Relaxed structures: CaPd2P4

In CaPd2P4, a fraction x of the P atoms was replaced by As. Every composition used one cell of 7 atoms with 4 of these sites, and the atoms and the lattice relaxed.

CaPd2P4 (I4/mmm), relaxed in optB86b-vdW (VASP):
{"group": "I4/mmm", "cell": {"a": 6.992, "c": 5.445}, "sites": [["Ca", "2a", 0, 0, 0], ["P", "8j", 0, 0.2202, 0.5], ["Pd", "4d", 0, 0.5, 0.25]]}

CaPd2P4 (I4/mmm), relaxed in BEEF-vdW (VASP):
{"group": "I4/mmm", "cell": {"a": 7.053, "c": 5.512}, "sites": [["Ca", "2a", 0, 0, 0], ["P", "8j", 0, 0.218, 0.5], ["Pd", "4d", 0, 0.5, 0.25]]}

CaPd2P4 (I4/mmm), relaxed in HISS (our DFT code):
{"group": "I4/mmm", "cell": {"a": 6.944, "c": 5.446}, "sites": [["Ca", "2a", 0, 0, 0], ["P", "8j", 0, 0.2179, 0.5], ["Pd", "4d", 0, 0.5, 0.25]]}

CaPd2P4 (I4/mmm), relaxed in rev-vdW-DF2 (CP2K):
{"group": "I4/mmm", "cell": {"a": 7.008, "c": 5.494}, "sites": [["Ca", "2a", 0, 0, 0], ["P", "8j", 0, 0.2204, 0.5], ["Pd", "4d", 0, 0.5, 0.25]]}

CaPd2AsP3 (Imm2), relaxed in PBEsol (our DFT code):
{"group": "Imm2", "cell": {"a": 5.429, "b": 7.014, "c": 7.158}, "sites": [["As", "2b", 0, 0.5, 0.7245], ["Ca", "2a", 0, 0, 0.9722], ["P", "2b", 0, 0.5, 0.2829], ["P", "4d", 0, 0.2748, 0.4943], ["Pd", "4c", 0.2487, 0, 0.5159]]}

CaPd2AsP3 (Imm2), relaxed in HSE06 (our DFT code):
{"group": "Imm2", "cell": {"a": 5.47, "b": 7.045, "c": 7.179}, "sites": [["As", "2b", 0, 0.5, 0.7221], ["Ca", "2a", 0, 0, 0.9744], ["P", "2b", 0, 0.5, 0.2845], ["P", "4d", 0, 0.2772, 0.4943], ["Pd", "4c", 0.2483, 0, 0.5152]]}

CaPd2As2P2 (Immm), unstable to distortion according to a learned potential, relaxed in PBEsol (our DFT code):
{"group": "Immm", "cell": {"a": 5.438, "b": 7.107, "c": 7.389}, "sites": [["As", "4j", 0, 0.5, 0.2798], ["Ca", "2a", 0, 0, 0], ["P", "4h", 0, 0.2705, 0.5], ["Pd", "4f", 0.2472, 0, 0.5]]}

CaPd2As2P2 (Immm), unstable to distortion according to a learned potential, relaxed in optB86b-vdW (VASP):
{"group": "Immm", "cell": {"a": 5.456, "b": 7.187, "c": 7.488}, "sites": [["As", "4j", 0, 0.5, 0.2801], ["Ca", "2a", 0, 0, 0], ["P", "4h", 0, 0.2711, 0.5], ["Pd", "4f", 0.2474, 0, 0.5]]}

CaPd2As2P2 (Immm), unstable to distortion according to a learned potential, relaxed in BEEF-vdW (VASP):
{"group": "Immm", "cell": {"a": 5.527, "b": 7.257, "c": 7.584}, "sites": [["As", "4j", 0, 0.5, 0.2826], ["Ca", "2a", 0, 0, 0], ["P", "4h", 0, 0.2728, 0.5], ["Pd", "4f", 0.2469, 0, 0.5]]}

CaPd2As2P2 (Immm), unstable to distortion according to a learned potential, relaxed in HSE06 (our DFT code):
{"group": "Immm", "cell": {"a": 5.483, "b": 7.136, "c": 7.402}, "sites": [["As", "4j", 0, 0.5, 0.2816], ["Ca", "2a", 0, 0, 0], ["P", "4h", 0, 0.2731, 0.5], ["Pd", "4f", 0.2462, 0, 0.5]]}

CaPd2As2P2 (Immm), unstable to distortion according to a learned potential, relaxed in HISS (our DFT code):
{"group": "Immm", "cell": {"a": 5.48, "b": 7.111, "c": 7.375}, "sites": [["As", "4j", 0, 0.5, 0.2826], ["Ca", "2a", 0, 0, 0], ["P", "4h", 0, 0.2744, 0.5], ["Pd", "4f", 0.2459, 0, 0.5]]}

CaPd2As2P2 (Immm), unstable to distortion according to a learned potential, relaxed in rev-vdW-DF2 (CP2K):
{"group": "Immm", "cell": {"a": 5.481, "b": 7.225, "c": 7.558}, "sites": [["As", "4j", 0, 0.5, 0.2812], ["Ca", "2a", 0, 0, 0], ["P", "4h", 0, 0.2705, 0.5], ["Pd", "4f", 0.2479, 0, 0.5]]}

CaPd2As3P (Imm2), unstable to distortion according to a learned potential, relaxed in PBEsol (our DFT code):
{"group": "Imm2", "cell": {"a": 5.45, "b": 7.468, "c": 7.341}, "sites": [["As", "2b", 0, 0.5, 0.2658], ["As", "4d", 0, 0.2761, 0.5031], ["Ca", "2a", 0, 0, 0.0431], ["P", "2b", 0, 0.5, 0.724], ["Pd", "4c", 0.2487, 0.5, 0.9805]]}

CaPd2As3P (Imm2), unstable to distortion according to a learned potential, relaxed in HSE06 (our DFT code):
{"group": "Imm2", "cell": {"a": 5.497, "b": 7.482, "c": 7.357}, "sites": [["As", "2b", 0, 0.5, 0.2691], ["As", "4d", 0, 0.2783, 0.5034], ["Ca", "2a", 0, 0, 0.0398], ["P", "2b", 0, 0.5, 0.722], ["Pd", "4c", 0.2482, 0.5, 0.9811]]}

CaPd2As4 (I4/mmm), unstable to distortion according to a learned potential, relaxed in PBEsol (our DFT code):
{"group": "I4/mmm", "cell": {"a": 7.568, "c": 5.442}, "sites": [["As", "8j", 0, 0.2281, 0.5], ["Ca", "2a", 0, 0, 0], ["Pd", "4d", 0, 0.5, 0.25]]}

CaPd2As4 (I4/mmm), unstable to distortion according to a learned potential, relaxed in optB86b-vdW (VASP):
{"group": "I4/mmm", "cell": {"a": 7.674, "c": 5.453}, "sites": [["As", "8j", 0, 0.2279, 0.5], ["Ca", "2a", 0, 0, 0], ["Pd", "4d", 0, 0.5, 0.25]]}

CaPd2As4 (I4/mmm), unstable to distortion according to a learned potential, relaxed in HSE06 (our DFT code):
{"group": "I4/mmm", "cell": {"a": 7.575, "c": 5.495}, "sites": [["As", "8j", 0, 0.2255, 0.5], ["Ca", "2a", 0, 0, 0], ["Pd", "4d", 0, 0.5, 0.25]]}

CaPd2As4 (I4/mmm), unstable to distortion according to a learned potential, relaxed in rev-vdW-DF2 (CP2K):
{"group": "I4/mmm", "cell": {"a": 7.755, "c": 5.466}, "sites": [["As", "8j", 0, 0.2273, 0.5], ["Ca", "2a", 0, 0, 0], ["Pd", "4d", 0, 0.5, 0.25]]}
